Cubic LiTiPtAl from first principles

LiTiPtAl was derived from LiTiPtGa (F-43m) by replacing Ga by Al.

How was it computed?
VASP relaxed the cell in r2SCAN, with PBE PAW potentials (Li_sv, Al, Ti_sv, Pt), a 520 eV cutoff, Gaussian smearing of 0.02 eV. That geometry also served for the hybrid HSE06 (VASP).

Computing times, on virtual CPUs of a shared Intel Xeon server
Method | k-points | One run
r2SCAN (VASP) | 9×9×9 | not given
MS2 (GPAW) | 9×9×9 | 94 s on 2 CPUs
MS-B86bl (VASP) | 9×9×9 | not given
PBE0 (VASP) | 5×5×5 | not given
HSE06 (VASP) | 4×4×4 | not given
RPA@r2SCAN (VASP) | n/a | not given
PBEsol+DMFT (w2dynamics) | 18×18×18 | not given
One run is the wall time to compute the 4-atom cell from scratch, at fixed geometry with those k-points, plus any analysis of its bands, orbitals and charges, which differs between methods. Semilocal runs correct the energies, forces and stresses of HSE06 (VASP) for a coarse k-mesh, and a single run's time leaves them out. The RPA's time for a cell covers about twenty starts of its program, on the primitive cell and several k-meshes, which count as one run. DMFT's k-points and times are for primitive cells, which can have fewer atoms, and one run covers its bands and all the iterations of its loop.

Spin-orbit coupling is left out of the gap, though the crystal holds Pt. A mobility here is the drift mobility that phonons alone allow, with no impurities, defects or alloy disorder; a Hall mobility can be 0.6 to 2 times that. It is from the Boltzmann equation at the r2SCAN geometry, with bands fitted to a separate HSE06 run and spin–orbit coupling added. The phonons and couplings are PBEsol's, as the program for them takes no meta-GGA. The phonons are adjusted to match the speeds of sound and zone-centre vibrations of r2SCAN (VASP), and PBEsol's permittivity is lowered by a rule tuned to measured ones. In tests with r2SCAN the mobility was 0.7 to 1.2 times the highest measured one for the purest crystals (Si, Ge, GaAs and InP). Across 33 crystals this ratio was typically 1.3, as it was with PBEsol, and between 0.8 and 5 in four cases out of five. A change of under about 10% can be numerical. The HSE06 k-mesh is coarse, which can put its gap about 0.05 eV off.

What does the calculation predict?
Band gap (eV): r2SCAN gives 1.18, HSE06 gives 1.70
Formation energy (eV/atom): r2SCAN gives −0.945
Volume per atom (Å³): r2SCAN gives 14.25
Electron mobility at 300 K (mean over directions), in cm²/(V s): r2SCAN gives 61.3

In r2SCAN the gap is indirect; the conduction edge is mainly Ti d. PBE0 typically makes a semiconductor's gap 0.5 eV too wide. The hybrid PBE0 in the program VASP disagrees on the band gap, giving 2.36 eV. Dynamical mean-field theory (PBEsol+DMFT in w2dynamics; U = 3.7 eV and J = 0.57 eV on Ti d) describes the paramagnet at 600 K. Such results depend on U and J, and a gap is typically 0.6 eV off. The paramagnet is an insulator, whose states are 52% Ti d just below the gap and 79% just above. It has a gap of about 0.9 eV and no large unscreened d moment.

What is known of its stability?
At 0 K, r2SCAN finds no imaginary vibration at the zone centre. The RPA's numerical error is about 5 meV per atom in a crystal with a clear gap and 15 in one without, or at times three times that, so it doesn't resolve smaller differences. In RPA@r2SCAN (VASP), at the r2SCAN geometry, this crystal's formation energy from the elements is −0.867 eV/atom.

Where are the atoms?
The crystal is cubic (F-43m). Its primitive cell in extended XYZ format, in Å:
4
Lattice="0 3.0548 3.0548 3.0548 0 3.0548 3.0548 3.0548 0" pbc="T T T"
Li 0 0 0
Ti 4.582 4.582 4.582
Al 1.527 1.527 1.527
Pt 3.055 3.055 3.055